Computed properties of CsPbInBr4Cl2 (C2)

CsPbInBr4Cl2 was derived from CsPbInCl6 (P312) by replacing 66.7% of the Cl by Br in an ordered pattern.

How was it computed?
We optimised the atoms and lattice with plane-wave PBEsol in GPAW, keeping the symmetry. We then ran the hybrid HSE06 (VASP) on the result. For comparison we relaxed it with the machine-learned potential SevenNet-l3i5.

Computing times, on virtual CPUs of a shared AMD EPYC server
Method | k-points | One run
PBEsol (GPAW) | 4×4×3 | 4.2 min on 2 CPUs
r2SCAN (VASP) | 4×4×3 | not given
DD-PBE0 (VASP) | 2×2×2 | not given
HSE06 (VASP) | 2×2×2 | not given
SevenNet-l3i5 | n/a | under 1 s on 1 CPU
One run is the wall time to compute the 9-atom cell from scratch, at fixed geometry with those k-points, plus any analysis of its bands, orbitals and charges, which differs between methods. One run of DD-PBE0 (VASP) leaves out the run for its permittivity.

Spin-orbit coupling is left out of the properties listed below, though the crystal holds Pb. The formation energy's elemental references include the Br2 molecule.

What does the calculation predict?
Band gap (eV): PBEsol gives 2.66, HSE06 gives 3.75
Formation energy (eV/atom): PBEsol gives −1.294, SevenNet-l3i5 gives −1.274
Volume per atom (Å³): PBEsol gives 39.14, SevenNet-l3i5 gives 42.52
Bulk modulus (GPa): SevenNet-l3i5 gives 9
Harmonic-mean electron mass (m_e): PBEsol gives 0.977

In PBEsol the gap is indirect; the valence edge is mainly Br p; the conduction edge is mainly In s and Br p. The hybrid DD-PBE0 in the program VASP disagrees on the band gap, giving 4.87 eV.

What is known of its stability?
At 0 K, SevenNet-l3i5 finds no imaginary vibration in a supercell of 72 atoms.

Where are the atoms?
The crystal is monoclinic (C2). Its primitive cell in POSCAR format:
CsPbInBr4Cl2
1.0
-7.3965 -0.1404 0.1064
3.5766 -6.1949 -0.2128
-0.1104 0.1912 7.6106
Br Cl In Cs Pb
4 2 1 1 1
Direct
0.3924 0.056 0.717
0.9698 0.3768 0.7181
0.9698 0.593 0.2819
0.3924 0.3364 0.283
0.6521 0.6344 0.681
0.6521 0.0178 0.319
0.6723 0.3361 0.5
0.965 0.9825 0
0.3339 0.667 0.5